Pd3WSSe4 (P3m1)

This crystal was built from Pt3TeSSe4 (P3m1; itself made from PtSe2 by substitution) by replacing Pt by Pd, then replacing Te by W.

Method
r2SCAN+rVV10: meta-GGA DFT (VASP), gave the structure
HSE06: hybrid DFT (VASP), at the r2SCAN+rVV10 geometry
HSE12s: hybrid DFT (VASP), at the r2SCAN+rVV10 geometry

Computing times, on virtual CPUs of a shared AMD EPYC server
Method | k-points | One run
r2SCAN+rVV10 (VASP) | 10×10×2 | 4.5 min on 2 CPUs
r2SCAN (VASP) | 10×10×2 | 4 min on 1 CPU
MVS (VASP) | 10×10×2 | 3 min on 1 CPU
HSE06 (VASP) | 10×10×2 | 15 min on 16 CPUs
HSE12s (VASP) | 10×10×2 | 17 min on 16 CPUs
One run is the wall time to compute the 9-atom cell from scratch, at fixed geometry with those k-points, plus any analysis of its bands, orbitals and charges, which differs between methods. HSE06 (VASP) takes its exact exchange from every second k-point along each axis. HSE12s (VASP) takes its exact exchange from every second k-point along each axis.

A machine-learned potential finds that this structure, once disturbed, distorts and gains at least 225 meV per atom. The formation energy's elemental references include the S8 molecule. HSE06 tends to make a metal's bands too wide and its moments too large, so a GGA is often nearer to measurement. HSE12s tends to make a metal's bands too wide and its moments too large, so a GGA is often nearer to measurement. HSE12s is a refit of the screened hybrid HSE06, with more exact exchange of half the range. The density of states is a broadened average over interpolated bands, and can be 20% or more from the value at the Fermi level itself.

Structure
The crystal is trigonal (P3m1). Its primitive cell in POSCAR format:
Pd3WSSe4
1.0
1.9074 3.3038 0
-3.8149 0 0
0 0 14.3464
S Se W Pd
1 4 1 3
Direct
0.6667 0.3333 0.7315
0 0 0.2441
0.6667 0.3333 0.0802
0.6667 0.3333 0.4775
0 0 0.9056
0 0 0.5895
0.3333 0.6667 0.9925
0.3333 0.6667 0.317
0.3333 0.6667 0.6622

Properties
Property | Method and value
Formation energy (eV/atom) | r2SCAN+rVV10 gives −0.009
Volume per atom (Å³) | r2SCAN+rVV10 gives 20.09
Density of states at E_F (states/eV per atom) | r2SCAN+rVV10 gives 0.53, HSE06 gives 0.31, HSE12s gives 0.33

It has no band gap in r2SCAN+rVV10, and the states at the Fermi level are mainly W d, Pd d and Se p. It has none in HSE06 or HSE12s either.